Relaxed structures: In2GaN3

One point defect at a time was put into In2GaN3: N vacancy (site 2 of 3); O interstitial; Li interstitial. The perfect cell has 36 atoms. Its lattice was held, and the atoms relaxed.

In2GaN3 (Cc), relaxed in r2SCAN:
{"group": "Cc", "cell": {"a": 10.276, "b": 5.941, "c": 6.468, "beta": 121.48}, "sites": [["Ga", "4a", 0.0826, 0.0776, 0.001], ["In", "4a", 0.2495, 0.4123, 0.4881], ["In", "4a", 0.4163, 0.0883, 0.0096], ["N", "4a", 0.0486, 0.3937, 0.9015], ["N", "4a", 0.194, 0.0667, 0.3631], ["N", "4a", 0.3891, 0.4248, 0.8767]]}

In2GaN3 (Cc), relaxed in PBEsol:
{"group": "Cc", "cell": {"a": 10.254, "b": 5.927, "c": 6.463, "beta": 121.46}, "sites": [["Ga", "4a", 0.0828, 0.0777, 0.0012], ["In", "4a", 0.2496, 0.4124, 0.4888], ["In", "4a", 0.4163, 0.0879, 0.0096], ["N", "4a", 0.0484, 0.3941, 0.9007], ["N", "4a", 0.1941, 0.0671, 0.3629], ["N", "4a", 0.3889, 0.4247, 0.8768]]}

In2GaN3 (Cc), relaxed in r2SCAN+rVV10:
{"group": "Cc", "cell": {"a": 10.249, "b": 5.926, "c": 6.449, "beta": 121.47}, "sites": [["Ga", "4a", 0.0827, 0.0774, 0.0012], ["In", "4a", 0.2493, 0.412, 0.4874], ["In", "4a", 0.4163, 0.0885, 0.01], ["N", "4a", 0.0487, 0.3938, 0.9022], ["N", "4a", 0.1939, 0.0663, 0.363], ["N", "4a", 0.3891, 0.4247, 0.8762]]}

A neutral N vacancy (site 2 of 3) in In2GaN3 (Cc), 36-atom cell, relaxed in r2SCAN:
35
Lattice="-3.4017 0 5.5018 6.8741 0 5.5455 -5.1379 8.9114 -0.0218" pbc="T T T"
N -0.835 2.314 0.618
N -4.376 8.503 0.632
N -2.445 5.545 0.748
Ga -2.536 5.477 2.741
In -0.806 2.318 2.804
In -4.346 8.458 2.806
N 2.598 0.643 3.322
N -2.518 3.586 3.318
N -0.975 6.398 3.424
N 0.982 3.36 3.518
N -4.156 6.373 3.481
In -0.841 0.56 5.428
In 2.627 0.538 5.471
Ga 6.042 0.469 5.537
Ga 0.905 3.44 5.515
In -2.52 3.487 5.489
Ga -4.244 6.41 5.479
In 2.642 6.468 5.502
In 4.291 3.486 5.623
In -0.858 6.442 5.558
N -4.251 8.295 6.02
N 0.911 5.316 6.07
N 2.466 2.53 6.211
N -2.679 5.507 6.182
N -0.707 2.577 6.267
N -0.712 8.51 6.276
In 0.94 5.418 8.232
In -4.256 8.392 8.179
Ga -0.957 8.366 8.202
Ga -0.799 2.513 8.265
In 2.575 2.468 8.347
In -2.584 5.397 8.322
N -0.795 6.572 8.833
N 2.707 0.4 9.041
N 0.763 3.42 8.975

A neutral N vacancy (site 2 of 3) in In2GaN3 (Cc), 36-atom cell, relaxed in PBEsol:
35
Lattice="-3.3956 0 5.499 6.8583 0 5.5405 -5.127 8.8912 -0.0207" pbc="T T T"
N -0.835 2.311 0.622
N -4.366 8.483 0.634
N -2.441 5.529 0.75
Ga -2.532 5.464 2.739
In -0.806 2.314 2.801
In -4.341 8.441 2.804
N 2.589 0.638 3.323
N -2.513 3.575 3.321
N -0.971 6.385 3.423
N 0.978 3.354 3.515
N -4.15 6.361 3.48
In -0.841 0.555 5.418
In 2.621 0.534 5.469
Ga 6.025 0.469 5.53
Ga 0.901 3.432 5.509
In -2.517 3.476 5.487
Ga -4.238 6.395 5.476
In 2.634 6.452 5.498
In 4.281 3.477 5.614
In -0.856 6.43 5.554
N -4.244 8.278 6.019
N 0.907 5.305 6.069
N 2.462 2.523 6.206
N -2.672 5.494 6.178
N -0.708 2.565 6.26
N -0.712 8.49 6.274
In 0.936 5.407 8.226
In -4.247 8.376 8.174
Ga -0.944 8.355 8.203
Ga -0.801 2.505 8.257
In 2.569 2.463 8.337
In -2.577 5.388 8.314
N -0.793 6.555 8.833
N 2.698 0.403 9.035
N 0.761 3.413 8.967

A neutral N vacancy (site 2 of 3) in In2GaN3 (Cc), 36-atom cell, relaxed in r2SCAN+rVV10:
35
Lattice="-3.3916 0 5.485 6.8574 0 5.5308 -5.1245 8.8891 -0.0229" pbc="T T T"
N -0.832 2.308 0.616
N -4.365 8.482 0.63
N -2.437 5.532 0.747
Ga -2.528 5.464 2.733
In -0.806 2.305 2.796
In -4.339 8.436 2.799
N 2.59 0.64 3.31
N -2.51 3.577 3.306
N -0.972 6.384 3.416
N 0.977 3.348 3.507
N -4.144 6.356 3.469
In -0.84 0.558 5.408
In 2.624 0.536 5.455
Ga 6.026 0.468 5.52
Ga 0.903 3.43 5.497
In -2.513 3.48 5.473
Ga -4.232 6.394 5.461
In -0.855 6.43 5.546
In 2.637 6.452 5.486
In 4.281 3.478 5.612
N 0.91 5.302 6.049
N -4.239 8.275 5.996
N 2.459 2.523 6.195
N -0.704 2.569 6.247
N -2.671 5.495 6.165
N -0.706 8.492 6.259
Ga -0.797 2.505 8.239
In 0.94 5.403 8.207
In -4.24 8.372 8.151
Ga -0.938 8.354 8.184
In 2.569 2.462 8.326
In -2.575 5.384 8.302
N -0.789 6.557 8.805
N 2.703 0.399 9.015
N 0.76 3.411 8.951

A neutral O interstitial in In2GaN3 (Cc), 36-atom cell, relaxed in r2SCAN:
37
Lattice="-3.4017 0 5.5018 6.8741 0 5.5455 -5.1379 8.9114 -0.0218" pbc="T T T"
N -0.757 2.395 0.564
N -4.41 8.46 0.639
N -2.471 5.523 0.743
In -0.763 2.453 2.71
Ga -2.52 5.505 2.73
In -4.284 8.384 2.776
N 2.574 0.645 3.301
N -2.476 3.634 3.279
N -0.934 0.449 3.433
N -0.962 6.404 3.442
N 1.01 3.385 3.519
N -4.144 6.346 3.505
O 4.608 0.017 5.345
In -2.456 3.498 5.433
In 2.452 0.537 5.467
Ga 0.924 3.435 5.504
Ga -4.263 6.402 5.518
In 2.62 6.442 5.501
In -0.839 0.507 5.597
In 4.325 3.47 5.567
In -0.91 6.286 5.565
N 0.91 5.286 6.098
N -4.307 8.247 6.143
N 2.497 2.536 6.156
N -2.748 5.43 6.203
N -0.684 2.569 6.26
N -1.156 8.17 6.454
Ga -0.789 2.513 8.263
In 2.626 2.539 8.273
In -2.564 5.431 8.328
In 0.927 5.434 8.255
Ga -0.756 8.434 8.31
In -4.149 8.452 8.348
N 2.861 0.531 8.931
N 0.792 3.415 8.936
N -0.799 6.562 8.87
Ga 2.926 0.656 10.858

A neutral O interstitial in In2GaN3 (Cc), 36-atom cell, relaxed in PBEsol:
37
Lattice="-3.3956 0 5.499 6.8583 0 5.5405 -5.127 8.8912 -0.0207" pbc="T T T"
N -0.752 2.394 0.569
N -4.396 8.434 0.641
N -2.47 5.504 0.744
In -0.76 2.45 2.71
Ga -2.516 5.493 2.729
In -4.275 8.364 2.773
N 2.565 0.641 3.307
N -2.47 3.624 3.282
N -0.932 0.448 3.428
N -0.958 6.39 3.445
N 1.007 3.379 3.519
N -4.137 6.334 3.506
O 4.598 0.032 5.341
In -2.449 3.49 5.431
In 2.427 0.537 5.466
Ga 0.92 3.428 5.5
Ga -4.259 6.386 5.515
In 2.614 6.423 5.49
In -0.841 0.505 5.588
In 4.318 3.458 5.559
In -0.912 6.266 5.566
N 0.907 5.276 6.096
N 2.493 2.53 6.152
N -2.746 5.415 6.205
N -4.308 8.225 6.153
N -0.684 2.559 6.258
N -1.151 8.16 6.429
In 0.925 5.422 8.247
Ga -0.789 2.506 8.259
In 2.621 2.534 8.265
In -2.561 5.418 8.324
Ga -0.756 8.414 8.291
In -4.145 8.434 8.35
N 2.852 0.53 8.921
N 0.792 3.408 8.93
N -0.799 6.546 8.859
Ga 2.93 0.659 10.848

A neutral O interstitial in In2GaN3 (Cc), 36-atom cell, relaxed in r2SCAN+rVV10:
37
Lattice="-3.3916 0 5.485 6.8574 0 5.5308 -5.1245 8.8891 -0.0229" pbc="T T T"
N -0.756 2.387 0.562
N -4.402 8.436 0.64
N -2.466 5.509 0.74
In -0.758 2.447 2.703
Ga -2.513 5.493 2.721
In -4.272 8.36 2.772
N 2.569 0.643 3.287
N -2.467 3.626 3.266
N -0.93 0.448 3.428
N -0.959 6.39 3.433
N 1.009 3.377 3.51
N -4.132 6.328 3.495
O 4.597 0.013 5.319
In 2.444 0.536 5.449
In -2.448 3.488 5.415
Ga 0.922 3.426 5.487
Ga -4.252 6.385 5.501
In 2.614 6.425 5.484
In -0.838 0.506 5.588
In 4.316 3.462 5.555
In -0.908 6.269 5.551
N 2.491 2.529 6.138
N 0.909 5.273 6.079
N -4.295 8.224 6.125
N -0.681 2.564 6.242
N -2.742 5.414 6.187
N -1.153 8.152 6.433
Ga -0.785 2.508 8.238
In 0.928 5.42 8.23
In 2.621 2.534 8.251
In -2.555 5.418 8.305
In -4.132 8.432 8.322
Ga -0.748 8.416 8.283
N -0.794 6.548 8.84
N 2.859 0.531 8.903
N 0.791 3.407 8.911
Ga 2.921 0.654 10.826

A neutral Li interstitial in In2GaN3 (Cc), 36-atom cell, relaxed in r2SCAN:
37
Lattice="-3.4017 0 5.5018 6.8741 0 5.5455 -5.1379 8.9114 -0.0218" pbc="T T T"
N -0.841 2.334 0.558
N -2.445 5.547 0.742
N -4.429 8.461 0.659
In -0.828 2.441 2.72
Ga -2.542 5.477 2.731
In -4.337 8.377 2.795
N 2.53 0.666 3.307
N -2.538 3.615 3.316
N -0.946 6.382 3.364
N -0.973 0.45 3.48
N 0.971 3.321 3.545
N -4.155 6.335 3.489
In 2.609 0.633 5.44
Ga 0.894 3.419 5.535
In -2.516 3.512 5.472
Ga -4.273 6.379 5.455
In -0.736 6.399 5.473
In 2.656 6.467 5.463
In -0.851 0.515 5.622
Ga 6.003 0.453 5.56
In 4.276 3.5 5.604
N 0.961 5.286 6.067
N -4.173 8.265 6.102
N 2.464 2.564 6.246
N -2.63 5.567 6.186
N -0.725 2.584 6.276
N -0.793 8.472 6.287
Li -2.496 7.433 6.858
In 0.925 5.416 8.223
Ga -0.814 2.532 8.255
In -4.308 8.446 8.296
Ga -0.783 8.478 8.338
In 2.57 2.456 8.383
In -2.543 5.321 8.354
N -0.82 6.576 8.796
N 0.745 3.42 8.966
N 2.691 0.385 9.059

A neutral Li interstitial in In2GaN3 (Cc), 36-atom cell, relaxed in PBEsol:
37
Lattice="-3.3956 0 5.499 6.8583 0 5.5405 -5.127 8.8912 -0.0207" pbc="T T T"
N -0.839 2.332 0.561
N -2.444 5.532 0.743
N -4.416 8.441 0.658
In -0.827 2.438 2.717
Ga -2.539 5.464 2.729
In -4.327 8.358 2.79
N 2.522 0.663 3.309
N -2.533 3.605 3.317
N -0.943 6.37 3.361
N -0.967 0.452 3.478
N 0.966 3.314 3.544
N -4.149 6.322 3.488
In 2.603 0.628 5.438
Ga 0.89 3.411 5.53
In -2.511 3.501 5.468
Ga -4.268 6.365 5.451
In -0.737 6.385 5.467
In 2.648 6.451 5.457
In -0.848 0.513 5.615
Ga 5.988 0.453 5.554
In 4.267 3.492 5.596
N 0.957 5.277 6.066
N -4.168 8.248 6.101
N 2.461 2.557 6.241
N -2.625 5.55 6.182
N -0.726 2.575 6.273
N -0.791 8.452 6.284
Li -2.492 7.414 6.863
Ga -0.815 2.526 8.249
In 0.92 5.406 8.216
In -2.539 5.308 8.347
In -4.301 8.43 8.291
Ga -0.782 8.46 8.333
In 2.564 2.451 8.373
N -0.821 6.559 8.792
N 0.744 3.414 8.96
N 2.682 0.388 9.053

A neutral Li interstitial in In2GaN3 (Cc), 36-atom cell, relaxed in r2SCAN+rVV10:
37
Lattice="-3.3916 0 5.485 6.8574 0 5.5308 -5.1245 8.8891 -0.0229" pbc="T T T"
N -0.838 2.328 0.551
N -2.438 5.536 0.74
N -4.419 8.439 0.657
In -0.824 2.434 2.709
Ga -2.534 5.464 2.722
In -4.327 8.354 2.788
N 2.52 0.666 3.296
N -2.53 3.606 3.302
N -0.942 6.367 3.353
N -0.971 0.45 3.472
N 0.968 3.309 3.537
N -4.143 6.317 3.478
In 2.604 0.632 5.425
Ga -4.259 6.363 5.438
In 2.653 6.452 5.443
Ga 5.987 0.45 5.543
Ga 0.893 3.409 5.519
In -2.507 3.505 5.453
In -0.732 6.385 5.458
In -0.847 0.515 5.61
In 4.264 3.493 5.593
N 0.963 5.273 6.045
N -4.16 8.245 6.082
N 2.458 2.557 6.232
N -2.621 5.553 6.168
N -0.723 2.579 6.258
N -0.789 8.453 6.268
Li -2.487 7.414 6.847
Ga -0.811 2.527 8.23
In 0.927 5.402 8.196
In -2.534 5.304 8.331
In -4.298 8.426 8.271
Ga -0.778 8.459 8.312
In 2.564 2.448 8.364
N -0.816 6.56 8.764
N 0.743 3.413 8.943
N 2.685 0.381 9.032
